Computed properties of SnCSi2O8 (Pm)

This crystal was built from SnGeSi2O8 (Pm; itself made from SiO2 by substitution) by replacing Ge by C.

Method
Structure relaxed by PBEsol in the program VASP. Relaxed separately: the machine-learned potential MACE-MPA-0.

Computing times, on virtual CPUs of a shared Intel Xeon server
Method | k-points | One run
PBEsol (VASP) | 6×9×3 | 2.1 min on 1 CPU
TPSS (VASP) | 6×9×3 | 7.1 min on 1 CPU
MACE-MPA-0 | n/a | under 1 s on 1 CPU
One run is the wall time to compute the 12-atom cell from scratch, at fixed geometry with those k-points, plus any analysis of its bands, orbitals and charges, which differs between methods.

An atom moved by 1.9 Å as the cell relaxed, so its bonds may not be those that it was built with. A machine-learned potential finds that this structure, once disturbed, distorts and gains at least 189 meV per atom. The formation energy's elemental references include diamond-cubic C.

Properties
Property | PBEsol | MACE-MPA-0
Formation energy (eV/atom) | −1.659 | −1.728
Volume per atom (Å³) | 10.74 | 11.62

It has no band gap in PBEsol.

Stability
At 0 K, MACE-MPA-0 finds it unstable, with imaginary vibration at the zone centre (down to 545i cm⁻¹).

Structure
Monoclinic, Pm (No. 6), with a = 4.330 Å, b = 2.907 Å, c = 10.240 Å, β = 91.3°
O 1a (0.249, 0, 0.6097), 1b (0.518, 1/2, 0.8190), 1a (0.024, 0, 0.9566), 1b (0.751, 1/2, 0.5675), 1a (0.158, 0, 0.1791), 1b (0.119, 1/2, 0.4105), 1a (0.645, 0, 0.3660), 1b (0.742, 1/2, 0.1098)
Si 1b (0.442, 1/2, 0.6736), 1a (0.942, 0, 0.4845)
C 1a (0.964, 0, 0.0673)
Sn 1b (0.447, 1/2, 0.2563)

Sn has 6 O at 1.99 to 2.15 Å; C has 4 O at 1.17 to 1.80 Å.